Relaxed structures from a DFT study of interstitial Ti in HfO2 (P21/c)

They can include metastable forms and reference structures, such as a clean host or a free molecule. Learned potentials proposed many of the starting structures, and made any amorphous part.

A periodic cell (Hf24O48Ti, charge +4), relaxed in r2SCAN:
73
Lattice="5.9776 -5.1817 -5.2301 5.9776 5.1817 -5.2301 3.3847 0 10.4407" pbc="T T T"
Hf 10.537 -0.354 -7.098
O 8.474 0.781 -6.869
Hf 7.291 -2.785 -6.326
O 9.048 -1.529 -5.979
O 10.618 1.079 -5.316
O 11.404 -1.305 -5.191
O 6.248 3.936 -5.176
O 6.238 -1.229 -5.091
Ti 8.94 0.245 -5.104
O 8.108 -3.4 -4.436
O 8.011 1.65 -4.382
Hf 9.89 -2.508 -4.139
Hf 12.047 0.152 -3.664
O 8.606 -0.787 -3.557
Hf 6.58 0.163 -3.538
O 5.341 -3.889 -2.758
O 5.198 1.333 -2.668
O 10.394 1.33 -2.745
O 5.963 3.724 -2.651
O 5.742 -1.372 -2.468
O 10.866 -1.354 -2.545
O 7.588 -4.376 -1.823
O 7.582 0.773 -1.813
O 12.713 0.84 -1.81
O 2.482 0.892 -1.777
Hf 4.132 -0.241 -1.479
Hf 9.368 -0.197 -1.516
Hf 14.456 -0.192 -1.548
Hf 6.523 -2.802 -1.099
Hf 6.512 2.318 -1.055
O 8.193 -1.772 -0.899
O 3.017 -1.77 -0.754
O 8.213 3.397 -0.84
O 4.88 1.217 -0.079
O 9.994 1.222 -0.115
O 5.364 -1.317 0.124
O 10.46 -1.272 0.101
O 7.096 -3.462 0.766
O 7.216 1.696 0.807
O 12.287 1.684 0.85
Hf 8.904 -2.415 1.071
Hf 8.933 2.792 1.072
Hf 3.871 -2.267 1.17
Hf 1.005 0.24 1.439
Hf 6.069 0.183 1.548
Hf 11.085 0.162 1.503
O 7.763 -0.899 1.793
O 12.863 -0.916 1.77
O 2.677 -0.832 1.78
O 7.76 4.309 1.784
O 9.54 -3.839 2.486
O 4.469 1.297 2.524
O 9.611 1.331 2.502
O 4.959 -1.338 2.747
O 10.068 -1.339 2.718
O 10.046 3.863 2.691
O 6.781 0.853 3.411
Hf 3.371 -0.224 3.735
Hf 8.472 -0.234 3.691
Hf 5.58 2.35 4.125
Hf 10.613 2.471 4.08
Hf 5.58 -2.817 4.15
O 7.314 -1.758 4.42
O 7.304 3.444 4.372
O 9.166 -3.903 5.092
O 3.991 1.243 5.114
O 9.119 1.257 5.127
O 4.518 -1.271 5.339
O 6.313 1.706 5.997
Hf 8.035 2.742 6.196
Hf 7.991 -2.401 6.283
Hf 5.143 0.213 6.734
O 6.869 -0.868 7.045

A periodic cell (Hf24O48Ti, charge +2), relaxed in r2SCAN:
73
Lattice="5.9776 -5.1817 -5.2301 5.9776 5.1817 -5.2301 3.3847 0 10.4407" pbc="T T T"
O 8.442 0.837 -7.016
Hf 10.148 -0.229 -6.738
Hf 7.287 2.36 -6.346
O 9.009 -1.758 -6.05
O 10.851 1.226 -5.316
O 6.234 -1.227 -5.156
O 11.335 -1.28 -5.128
O 6.341 3.976 -5.138
O 8.012 -3.41 -4.368
O 8.081 1.761 -4.425
Hf 9.796 -2.354 -4.12
Hf 9.862 2.68 -4.133
Hf 6.946 0.231 -3.741
Hf 12.02 0.179 -3.699
Hf 6.693 -4.946 -3.561
O 8.652 -0.818 -3.457
O 5.209 -3.805 -2.669
O 5.345 1.345 -2.744
O 10.444 1.302 -2.714
O 5.915 -1.389 -2.579
O 10.932 -1.347 -2.502
O 5.766 3.842 -2.495
O 7.595 -4.363 -1.778
O 7.596 0.832 -1.798
O 12.741 0.843 -1.807
Hf 4.442 -0.243 -1.706
O 2.454 0.826 -1.741
Hf 14.467 -0.203 -1.554
Hf 9.341 -0.222 -1.523
Hf 6.464 -2.816 -1.065
Hf 6.462 2.386 -1.083
O 3.087 -1.734 -0.855
O 8.172 3.428 -0.868
O 8.194 -1.762 -0.836
O 4.708 1.189 -0.082
O 9.979 1.253 -0.127
Ti 2.631 0.03 0.004
O 5.398 -1.284 0.079
O 10.488 -1.257 0.1
O 7.182 -3.455 0.822
O 7.121 1.739 0.789
O 12.28 1.754 0.802
Hf 8.899 -2.368 1.07
Hf 8.902 2.788 1.059
Hf 6.005 0.195 1.533
Hf 11.126 0.221 1.496
O 2.668 -0.842 1.738
O 7.731 -0.846 1.776
O 12.866 -0.836 1.77
O 7.763 4.314 1.781
O 9.573 -3.826 2.494
O 4.42 1.33 2.516
O 9.536 1.345 2.474
O 4.922 -1.358 2.708
O 10.028 -1.303 2.687
O 10.069 3.848 2.692
O 6.729 0.861 3.42
Hf 3.387 -0.206 3.714
Hf 8.452 -0.183 3.673
Hf 5.595 -2.819 4.132
Hf 10.61 -2.683 4.104
Hf 5.586 2.388 4.146
O 7.312 -1.733 4.376
O 7.353 3.44 4.406
O 9.099 -3.901 5.116
O 4.022 1.245 5.117
O 9.138 1.278 5.095
O 4.489 -1.253 5.321
O 6.32 1.744 6.068
Hf 8.036 -2.38 6.261
Hf 8.033 2.807 6.281
Hf 5.129 0.201 6.72
O 6.905 -0.828 6.975

A periodic cell (Hf24O48Ti, charge +2, atomic moments summing to 1.8 μB), relaxed in r2SCAN:
73
Lattice="5.9776 -5.1817 -5.2301 5.9776 5.1817 -5.2301 3.3847 0 10.4407" pbc="T T T"
O 8.481 0.922 -7.029
Hf 10.165 -0.188 -6.736
Hf 7.302 -2.77 -6.315
Hf 7.307 2.407 -6.3
O 8.998 -1.674 -5.992
O 10.858 1.298 -5.329
O 6.238 -1.247 -5.14
O 11.354 -1.197 -5.106
O 6.186 3.928 -5.084
O 8.078 1.715 -4.436
O 8.024 -3.413 -4.347
Hf 9.812 -2.246 -4.126
Hf 9.816 2.678 -4.114
Hf 6.925 0.219 -3.751
Hf 12.049 0.216 -3.684
Hf 6.721 -4.989 -3.627
O 8.634 -0.813 -3.408
O 5.36 1.327 -2.791
O 5.245 -3.837 -2.7
O 10.451 1.27 -2.707
O 5.886 -1.393 -2.564
O 10.913 -1.406 -2.481
O 5.754 3.846 -2.473
O 7.587 -4.341 -1.787
Hf 4.389 -0.222 -1.77
O 7.613 0.867 -1.805
O 12.76 0.866 -1.802
O 2.573 0.85 -1.659
Hf 9.335 -0.207 -1.498
Hf 14.463 -0.216 -1.519
Hf 6.483 -2.83 -1.085
Hf 6.474 2.394 -1.092
O 8.157 -1.714 -0.79
O 8.172 3.465 -0.794
O 3.01 -1.601 -0.723
O 4.851 1.347 -0.204
O 9.983 1.269 -0.112
O 10.477 -1.246 0.126
O 5.253 -1.149 0.12
Ti 3.237 0.203 0.409
O 7.19 -3.44 0.821
O 7.173 1.747 0.803
O 12.304 1.722 0.788
Hf 8.927 -2.366 1.093
Hf 8.92 2.803 1.093
Hf 6.081 0.223 1.527
Hf 11.123 0.236 1.528
O 2.529 -0.953 1.85
O 7.747 -0.863 1.807
O 12.836 -0.856 1.819
O 7.758 4.31 1.826
O 4.28 1.175 2.265
O 9.606 -3.844 2.504
O 9.541 1.345 2.493
O 4.896 -1.382 2.729
O 10.042 -1.322 2.725
O 10.067 3.864 2.736
O 6.685 0.868 3.421
Hf 3.368 -0.232 3.731
Hf 8.478 -0.199 3.7
Hf 5.593 -2.817 4.141
Hf 5.608 2.403 4.197
O 7.307 -1.723 4.392
O 7.292 3.463 4.441
O 9.126 -3.916 5.116
O 4.014 1.263 5.08
O 9.131 1.272 5.086
O 4.503 -1.241 5.356
O 6.306 1.728 6.089
Hf 8.054 -2.407 6.25
Hf 8.025 2.815 6.317
Hf 5.13 0.193 6.758
O 6.872 -0.886 6.98

A periodic cell (Hf24O48Ti), relaxed in r2SCAN:
73
Lattice="5.9776 -5.1817 -5.2301 5.9776 5.1817 -5.2301 3.3847 0 10.4407" pbc="T T T"
O 8.449 0.852 -7.032
Hf 10.168 -0.212 -6.724
Hf 7.276 -2.79 -6.288
Hf 7.29 2.353 -6.329
O 9.011 -1.729 -6.026
O 10.86 1.24 -5.316
O 6.227 -1.225 -5.176
O 11.354 -1.245 -5.119
O 6.261 3.935 -5.117
O 8.084 1.748 -4.465
O 7.977 -3.326 -4.304
Hf 9.789 -2.334 -4.125
Hf 6.945 0.236 -3.766
Hf 12.003 0.219 -3.7
Hf 6.733 -4.96 -3.579
O 8.669 -0.774 -3.459
O 5.369 1.348 -2.776
O 5.208 -3.806 -2.664
O 10.455 1.34 -2.712
O 5.921 -1.389 -2.618
O 10.93 -1.353 -2.503
O 5.733 3.84 -2.471
O 7.599 -4.365 -1.765
O 7.601 0.842 -1.806
O 2.598 0.88 -1.807
O 12.75 0.863 -1.81
Hf 4.42 -0.228 -1.711
Hf 9.344 -0.207 -1.536
Hf 14.466 -0.21 -1.538
Hf 6.467 -2.811 -1.092
Hf 6.438 2.373 -1.076
O 8.232 -1.773 -0.854
O 3.084 -1.705 -0.85
O 8.149 3.428 -0.811
O 4.736 1.255 -0.116
O 9.968 1.25 -0.122
O 5.541 -1.299 0.006
O 10.498 -1.256 0.102
Ti 2.764 0.067 0.11
O 7.21 -3.473 0.81
O 7.119 1.724 0.793
O 12.276 1.735 0.793
Hf 3.87 -2.359 1.045
Hf 8.914 -2.373 1.072
Hf 8.879 2.79 1.076
Hf 5.946 0.17 1.498
Hf 11.122 0.212 1.502
O 7.718 -0.876 1.773
O 12.849 -0.85 1.781
O 7.748 4.307 1.804
O 2.494 -0.96 1.858
O 9.583 -3.866 2.51
O 4.374 1.309 2.489
O 9.534 1.333 2.473
O 4.927 -1.329 2.712
O 10.031 -1.345 2.692
O 10.073 3.846 2.716
O 6.723 0.864 3.392
Hf 3.35 -0.235 3.716
Hf 8.451 -0.216 3.653
Hf 5.578 -2.822 4.131
Hf 5.583 2.365 4.131
O 7.288 -1.724 4.381
O 7.318 3.447 4.405
O 9.042 -3.902 5.126
O 4.027 1.234 5.116
O 9.124 1.267 5.071
O 4.477 -1.266 5.336
O 6.327 1.725 6.032
Hf 8.058 -2.389 6.257
Hf 8.033 2.817 6.286
Hf 5.154 0.202 6.74
O 6.895 -0.866 6.966

A periodic cell (Hf24O48Ti, atomic moments summing to 1.7 μB), relaxed in r2SCAN:
73
Lattice="5.9776 -5.1817 -5.2301 5.9776 5.1817 -5.2301 3.3847 0 10.4407" pbc="T T T"
O 8.43 0.839 -7.034
Hf 10.176 -0.215 -6.769
Hf 7.326 -2.83 -6.369
Hf 7.305 2.391 -6.348
O 9.058 -1.777 -6.098
O 10.726 1.211 -5.265
O 11.43 -1.22 -5.191
O 6.184 3.91 -5.172
O 6.391 -1.362 -4.996
O 8.175 -3.601 -4.543
O 7.982 1.835 -4.429
Hf 9.887 -2.397 -4.253
Hf 9.715 2.832 -4.117
Hf 11.957 0.201 -3.693
Hf 6.859 0.315 -3.728
O 8.703 -0.689 -3.565
Ti 7.606 -2.352 -3.019
O 5.28 1.385 -2.758
O 5.161 -3.883 -2.664
O 10.419 1.374 -2.705
O 5.784 3.862 -2.553
O 5.824 -1.295 -2.485
O 10.947 -1.309 -2.53
O 7.615 -4.189 -1.914
O 2.512 0.857 -1.868
O 7.628 0.896 -1.842
O 12.737 0.881 -1.825
Hf 4.222 -0.213 -1.569
Hf 9.352 -0.176 -1.568
Hf 14.444 -0.223 -1.579
Hf 6.459 2.409 -1.138
Hf 6.262 -2.816 -0.939
O 8.102 -1.726 -0.95
O 3.051 -1.724 -0.833
O 8.177 3.501 -0.847
O 4.937 1.248 -0.18
O 9.993 1.269 -0.143
O 10.439 -1.257 0.063
O 5.307 -1.245 0.141
O 7.172 -3.469 0.811
O 12.297 1.722 0.779
O 7.197 1.751 0.767
Hf 8.908 -2.397 1.03
Hf 8.908 2.831 1.045
Hf 0.826 0.201 1.5
Hf 6.037 0.231 1.482
Hf 11.114 0.224 1.491
O 7.746 -0.87 1.736
O 2.578 -0.853 1.809
O 12.816 -0.88 1.76
O 7.729 4.322 1.775
O 9.562 -3.844 2.435
O 9.543 1.348 2.447
O 4.517 1.318 2.45
O 4.929 -1.312 2.722
O 10.035 -1.34 2.702
O 10.052 3.855 2.678
O 6.788 0.871 3.371
Hf 3.357 -0.186 3.643
Hf 8.472 -0.209 3.639
Hf 5.598 -2.787 4.128
Hf 5.577 2.375 4.081
O 7.366 -1.721 4.401
O 7.279 3.461 4.369
O 9.119 -3.939 5.062
O 9.116 1.207 5.058
O 3.986 1.273 5.053
O 4.513 -1.242 5.306
O 6.307 1.717 5.967
Hf 8.077 -2.413 6.305
Hf 8.011 2.82 6.263
Hf 5.166 0.205 6.704
O 6.895 -0.87 6.989

A periodic cell (Hf24O48Ti, charge -2), relaxed in r2SCAN:
73
Lattice="5.9776 -5.1817 -5.2301 5.9776 5.1817 -5.2301 3.3847 0 10.4407" pbc="T T T"
O 8.446 0.882 -7.018
Hf 10.186 -0.193 -6.732
Hf 7.317 2.411 -6.278
Hf 7.298 -2.879 -6.244
O 9.015 -1.711 -6.029
O 10.858 1.256 -5.319
O 6.217 -1.23 -5.186
O 11.387 -1.205 -5.13
O 6.077 3.849 -5.087
O 8.083 1.784 -4.45
O 7.921 -3.247 -4.247
Hf 9.784 -2.287 -4.163
Hf 6.939 0.248 -3.79
Hf 6.732 -4.993 -3.689
Hf 12.009 0.234 -3.698
O 8.686 -0.719 -3.476
O 5.389 1.341 -2.804
O 5.185 -3.816 -2.675
O 10.475 1.341 -2.708
O 5.964 -1.396 -2.641
O 10.927 -1.365 -2.509
O 5.702 3.821 -2.466
O 7.576 -4.403 -1.793
O 2.68 0.904 -1.789
O 7.621 0.852 -1.819
O 12.761 0.87 -1.81
Hf 4.438 -0.235 -1.707
Hf 9.34 -0.205 -1.548
Hf 14.481 -0.228 -1.509
Hf 6.471 -2.836 -1.136
Hf 6.426 2.359 -1.08
O 8.261 -1.796 -0.88
O 3.074 -1.621 -0.798
O 8.156 3.42 -0.799
O 4.812 1.3 -0.154
O 9.962 1.243 -0.12
O 5.641 -1.325 -0.031
O 10.494 -1.257 0.107
Ti 3.016 0.267 0.295
O 7.232 -3.5 0.788
O 7.134 1.713 0.799
O 12.261 1.732 0.806
Hf 3.905 -2.292 1.031
Hf 8.924 -2.381 1.066
Hf 8.865 2.78 1.083
Hf 5.907 0.141 1.464
Hf 11.104 0.217 1.522
O 7.717 -0.909 1.77
O 12.814 -0.855 1.798
O 7.748 4.296 1.825
O 2.468 -0.973 1.858
O 4.306 1.279 2.41
O 9.595 -3.891 2.51
O 9.527 1.33 2.473
O 10.029 -1.365 2.695
O 4.937 -1.344 2.748
O 10.084 3.843 2.73
O 6.703 0.856 3.374
Hf 8.455 -0.231 3.646
Hf 3.32 -0.251 3.698
Hf 5.58 -2.829 4.145
Hf 5.566 2.346 4.109
O 7.271 -1.711 4.392
O 7.243 3.446 4.402
O 8.949 -3.893 5.123
O 4.01 1.22 5.094
O 9.124 1.247 5.056
O 4.475 -1.273 5.358
O 6.295 1.693 6.011
Hf 8.077 -2.394 6.266
Hf 7.981 2.8 6.312
Hf 5.158 0.177 6.759
O 6.891 -0.884 6.976

A periodic cell (Hf24O48Ti, charge -1, atomic moments summing to 0.8 μB), relaxed in r2SCAN:
73
Lattice="5.9776 -5.1817 -5.2301 5.9776 5.1817 -5.2301 3.3847 0 10.4407" pbc="T T T"
O 8.464 0.894 -7.035
Hf 10.19 -0.192 -6.739
Hf 7.294 -2.798 -6.296
Hf 7.314 2.39 -6.292
O 9.015 -1.705 -6.037
O 10.857 1.256 -5.329
O 6.222 -1.22 -5.188
O 11.377 -1.213 -5.135
O 6.125 3.893 -5.104
O 8.088 1.765 -4.463
O 7.929 -3.262 -4.288
Hf 9.783 -2.298 -4.156
Hf 6.94 0.249 -3.778
Hf 12.002 0.228 -3.71
Hf 6.748 -4.998 -3.639
O 8.674 -0.739 -3.469
O 5.364 1.339 -2.799
O 5.204 -3.818 -2.692
O 10.471 1.332 -2.711
O 5.934 -1.393 -2.639
O 10.924 -1.369 -2.509
O 5.717 3.825 -2.475
O 7.586 -4.398 -1.784
O 7.616 0.853 -1.823
O 12.758 0.869 -1.815
Hf 4.427 -0.235 -1.701
O 2.603 0.879 -1.741
Hf 9.34 -0.206 -1.547
Hf 14.445 -0.234 -1.526
Hf 6.476 -2.829 -1.131
Hf 6.426 2.357 -1.076
O 8.252 -1.792 -0.879
O 3.058 -1.599 -0.767
O 8.152 3.421 -0.79
O 4.801 1.297 -0.156
O 9.971 1.246 -0.121
O 5.613 -1.327 -0.035
O 10.491 -1.257 0.107
Ti 3.011 0.223 0.328
O 7.222 -3.493 0.788
O 7.131 1.709 0.797
O 12.292 1.718 0.788
Hf 3.904 -2.314 1.049
Hf 8.914 -2.378 1.063
Hf 8.863 2.776 1.083
Hf 5.904 0.143 1.466
Hf 11.114 0.221 1.51
O 7.718 -0.902 1.774
O 12.824 -0.857 1.79
O 7.74 4.296 1.817
O 2.477 -1.002 1.885
O 4.305 1.274 2.416
O 9.591 -3.869 2.505
O 9.535 1.331 2.474
O 10.037 -1.344 2.696
O 10.065 3.85 2.742
O 4.944 -1.349 2.752
O 6.698 0.859 3.381
Hf 8.442 -0.214 3.642
Hf 3.333 -0.259 3.714
Hf 5.578 -2.828 4.139
Hf 5.559 2.346 4.12
O 7.285 -1.72 4.389
O 7.253 3.443 4.403
O 9.054 -3.906 5.096
O 4.014 1.219 5.1
O 9.125 1.267 5.056
O 4.479 -1.278 5.364
O 6.3 1.699 6.031
Hf 8.074 -2.39 6.251
Hf 7.998 2.805 6.298
Hf 5.148 0.18 6.761
O 6.882 -0.893 6.985

A periodic cell (Hf24O48Ti, charge +1, atomic moments summing to 0.8 μB), relaxed in r2SCAN:
73
Lattice="5.9776 -5.1817 -5.2301 5.9776 5.1817 -5.2301 3.3847 0 10.4407" pbc="T T T"
O 8.439 0.828 -7.022
Hf 10.155 -0.222 -6.731
Hf 7.254 -2.74 -6.317
Hf 7.291 2.356 -6.344
O 9.011 -1.745 -6.034
O 10.853 1.232 -5.311
O 6.234 -1.231 -5.165
O 11.342 -1.267 -5.12
O 6.332 3.962 -5.133
O 8.078 1.745 -4.443
O 8 -3.384 -4.343
Hf 9.837 2.741 -4.157
Hf 9.792 -2.352 -4.122
Hf 6.937 0.225 -3.745
Hf 12.01 0.199 -3.698
Hf 6.721 -4.958 -3.547
O 8.656 -0.808 -3.453
O 5.358 1.349 -2.761
O 5.205 -3.804 -2.661
O 10.441 1.328 -2.717
O 5.913 -1.386 -2.59
O 10.931 -1.345 -2.502
O 5.75 3.837 -2.48
O 7.595 -4.349 -1.754
O 7.6 0.838 -1.799
O 12.738 0.847 -1.804
O 2.545 0.874 -1.812
Hf 4.405 -0.228 -1.714
Hf 9.342 -0.215 -1.527
Hf 14.47 -0.202 -1.549
Hf 6.452 -2.8 -1.069
Hf 6.449 2.375 -1.078
O 3.096 -1.758 -0.872
O 8.201 -1.757 -0.835
O 8.158 3.431 -0.835
O 4.735 1.213 -0.096
O 9.975 1.254 -0.126
Ti 2.63 0.023 0.023
O 5.436 -1.284 0.066
O 10.494 -1.256 0.099
O 7.188 -3.451 0.827
O 7.128 1.736 0.796
O 12.278 1.747 0.798
Hf 8.906 -2.37 1.071
Hf 8.898 2.794 1.067
Hf 5.995 0.192 1.522
Hf 11.128 0.215 1.497
O 2.572 -0.903 1.821
O 7.734 -0.85 1.773
O 12.864 -0.841 1.771
O 7.756 4.317 1.788
O 9.573 -3.847 2.502
O 4.41 1.324 2.508
O 9.538 1.34 2.473
O 4.924 -1.336 2.699
O 10.033 -1.329 2.69
O 10.075 3.851 2.697
O 6.733 0.861 3.412
Hf 3.366 -0.218 3.716
Hf 8.459 -0.201 3.668
Hf 5.587 -2.817 4.13
Hf 5.588 2.381 4.137
O 7.307 -1.736 4.37
O 7.349 3.443 4.403
O 9.075 -3.902 5.121
O 4.027 1.247 5.117
O 9.131 1.27 5.086
O 4.486 -1.256 5.319
O 6.33 1.743 6.041
Hf 8.049 -2.389 6.262
Hf 8.041 2.811 6.28
Hf 5.148 0.21 6.722
O 6.901 -0.845 6.951

A periodic cell (Hf24O48Ti, charge +3, atomic moments summing to 0.9 μB), relaxed in r2SCAN:
73
Lattice="5.9776 -5.1817 -5.2301 5.9776 5.1817 -5.2301 3.3847 0 10.4407" pbc="T T T"
O 8.444 0.858 -7.011
Hf 10.119 -0.24 -6.717
Hf 7.293 2.381 -6.352
O 8.99 -1.77 -6.031
O 10.86 1.21 -5.311
O 6.228 -1.212 -5.165
O 11.32 -1.314 -5.119
O 6.386 4.037 -5.142
O 7.988 -3.459 -4.376
O 8.099 1.776 -4.439
Hf 9.795 -2.35 -4.101
Hf 9.88 2.681 -4.137
Hf 6.969 0.245 -3.767
Hf 12.021 0.172 -3.691
Hf 6.618 -4.943 -3.536
O 8.65 -0.829 -3.46
O 5.192 -3.803 -2.655
O 5.348 1.338 -2.75
O 10.441 1.303 -2.713
O 5.938 -1.408 -2.608
O 10.929 -1.346 -2.497
O 5.757 3.845 -2.489
O 7.592 -4.372 -1.802
Hf 4.518 -0.271 -1.755
O 7.59 0.825 -1.81
O 12.743 0.85 -1.811
O 2.44 0.794 -1.707
Hf 14.466 -0.196 -1.557
Hf 9.345 -0.22 -1.518
Hf 6.487 2.394 -1.089
Hf 6.486 -2.829 -1.048
O 8.172 3.43 -0.885
O 8.202 -1.767 -0.836
O 3.109 -1.669 -0.837
O 4.616 1.102 -0.064
O 9.97 1.254 -0.127
Ti 2.704 0.074 0.025
O 5.426 -1.3 0.063
O 10.492 -1.255 0.103
O 7.199 -3.475 0.817
O 7.094 1.735 0.775
O 12.273 1.755 0.797
Hf 8.906 -2.367 1.073
Hf 8.898 2.783 1.059
Hf 6.01 0.182 1.542
Hf 11.12 0.223 1.496
O 2.671 -0.815 1.704
O 7.731 -0.852 1.781
O 12.864 -0.833 1.784
O 7.757 4.301 1.786
O 9.582 -3.829 2.498
O 4.422 1.337 2.522
O 9.537 1.35 2.474
O 4.907 -1.355 2.7
O 10.03 -1.303 2.686
O 10.066 3.847 2.685
O 6.731 0.87 3.417
Hf 3.392 -0.193 3.709
Hf 8.455 -0.172 3.668
Hf 5.586 -2.82 4.129
Hf 10.595 -2.688 4.102
Hf 5.588 2.392 4.149
O 7.297 -1.716 4.378
O 7.366 3.444 4.417
O 9.08 -3.886 5.129
O 4.029 1.245 5.117
O 9.153 1.309 5.09
O 4.479 -1.254 5.319
O 6.322 1.74 6.083
Hf 8.018 -2.378 6.234
Hf 8.014 2.803 6.28
Hf 5.12 0.192 6.725
O 6.905 -0.831 6.995

A periodic cell (Hf24O48Ti, charge +4), relaxed in r2SCAN:
73
Lattice="5.9776 -5.1817 -5.2301 5.9776 5.1817 -5.2301 3.3847 0 10.4407" pbc="T T T"
O 8.431 1.139 -7.168
Hf 10.175 -0.145 -6.779
Hf 7.351 -2.774 -6.378
O 8.998 -1.632 -6.078
Hf 6.99 2.31 -5.998
O 10.774 1.298 -5.378
O 6.29 -1.217 -5.184
O 11.316 -1.21 -5.14
O 6.136 3.918 -5.072
O 8.014 -3.422 -4.481
O 8.012 1.707 -4.416
Hf 9.734 -2.33 -4.168
Hf 9.768 2.783 -4.149
Hf 11.942 0.216 -3.722
Hf 6.839 0.195 -3.621
O 8.554 -0.856 -3.415
O 5.275 -3.792 -2.779
O 10.394 1.362 -2.756
O 5.247 1.376 -2.691
O 5.754 -1.293 -2.545
O 10.882 -1.305 -2.532
O 5.718 3.909 -2.502
O 7.567 -4.289 -1.873
O 2.506 0.905 -1.894
O 7.586 0.908 -1.805
O 12.68 0.874 -1.78
Hf 9.293 -0.209 -1.549
Hf 14.35 -0.19 -1.549
Hf 4.232 -0.115 -1.507
Hf 6.389 -2.784 -1.121
O 2.965 -1.762 -1.061
Hf 6.402 2.43 -1.107
O 8.083 -1.699 -0.831
O 8.194 3.48 -0.824
O 10.005 1.238 -0.116
O 4.832 1.303 -0.127
O 10.397 -1.299 0.058
O 5.247 -1.232 0.084
O 7.112 -3.464 0.761
O 7.118 1.738 0.775
O 12.307 1.794 0.868
Hf 8.788 -2.367 1.033
Hf 8.789 2.783 1.048
Hf 10.971 0.097 1.476
Hf 0.885 0.238 1.499
Hf 5.939 0.242 1.503
O 2.583 -0.86 1.704
O 7.653 -0.866 1.779
O 12.746 -0.792 1.79
O 7.746 4.339 1.812
Ti 11.77 2.899 2.289
O 9.501 -3.835 2.45
O 4.384 1.365 2.457
O 9.496 1.362 2.511
O 4.868 -1.315 2.744
O 9.991 -1.311 2.666
O 10.13 3.79 2.775
O 6.692 0.875 3.389
Hf 3.275 -0.161 3.605
Hf 8.373 -0.223 3.642
Hf 5.524 -2.771 4.099
Hf 5.532 2.401 4.072
O 7.302 -1.754 4.399
O 7.276 3.45 4.407
O 9.135 -3.921 5.045
O 3.95 1.215 5.052
O 8.944 1.187 5.213
O 4.621 -1.381 5.566
O 6.231 1.787 6.005
Hf 8.293 -2.39 6.138
Hf 7.905 2.856 6.369
Hf 5.028 0.39 6.665
O 6.859 -0.905 6.973

A periodic cell (Hf24O48Ti, charge +4), relaxed in r2SCAN:
73
Lattice="5.9776 -5.1817 -5.2301 5.9776 5.1817 -5.2301 3.3847 0 10.4407" pbc="T T T"
O 8.442 0.897 -7.098
Hf 10.119 -0.152 -6.864
Hf 7.288 -2.756 -6.328
Hf 7.269 2.4 -6.34
O 9.101 -1.706 -6.042
O 10.818 1.182 -5.395
O 6.225 -1.212 -5.132
O 6.133 3.946 -5.131
O 11.523 -1.443 -4.807
O 7.994 1.714 -4.462
O 7.998 -3.445 -4.446
Hf 9.663 -2.399 -4.162
Hf 9.665 2.81 -4.185
Hf 11.892 0.386 -3.771
Hf 6.823 -4.941 -3.716
Hf 6.848 0.212 -3.713
O 8.626 -0.843 -3.409
O 5.267 -3.817 -2.763
O 10.387 1.352 -2.769
O 5.303 1.364 -2.749
O 5.788 -1.308 -2.521
O 5.749 3.87 -2.46
O 10.997 -1.379 -2.422
O 12.758 0.912 -1.906
O 7.583 -4.305 -1.836
O 2.495 0.907 -1.795
O 7.591 0.877 -1.777
Hf 4.197 -0.216 -1.541
Hf 9.258 -0.195 -1.538
Hf 14.474 -0.126 -1.512
Hf 6.417 -2.788 -1.148
Hf 6.412 2.398 -1.12
O 2.99 -1.705 -0.822
O 8.154 -1.731 -0.812
O 8.185 3.435 -0.818
O 10.02 1.262 -0.178
O 4.916 1.221 -0.11
O 5.3 -1.319 0.07
O 10.398 -1.262 0.155
O 12.283 1.76 0.739
O 7.12 -3.406 0.781
O 7.232 1.774 0.862
Hf 9.18 2.796 0.921
Hf 8.795 -2.335 1.148
Hf 5.881 0.086 1.481
Hf 11.125 0.239 1.482
O 12.827 -0.858 1.685
O 2.561 -0.867 1.79
O 7.654 -0.804 1.802
O 7.745 4.268 1.762
Ti 6.645 2.89 2.248
O 9.544 1.389 2.439
O 9.52 -3.809 2.527
O 4.413 1.368 2.507
O 4.897 -1.308 2.677
O 9.991 -1.274 2.721
O 10.025 3.888 2.678
O 6.725 1.145 3.265
Hf 3.285 -0.22 3.656
Hf 8.468 -0.147 3.667
Hf 5.644 -2.772 4.075
O 7.225 3.424 4.162
O 7.288 -1.625 4.376
Hf 5.304 2.328 4.45
O 9.102 -3.882 5.092
O 9.064 1.296 5.072
O 3.865 1.194 5.214
O 4.583 -1.216 5.267
O 6.309 1.709 6.04
Hf 8.027 -2.33 6.28
Hf 8.058 2.781 6.302
Hf 5.132 0.197 6.826
O 6.846 -0.858 7.033
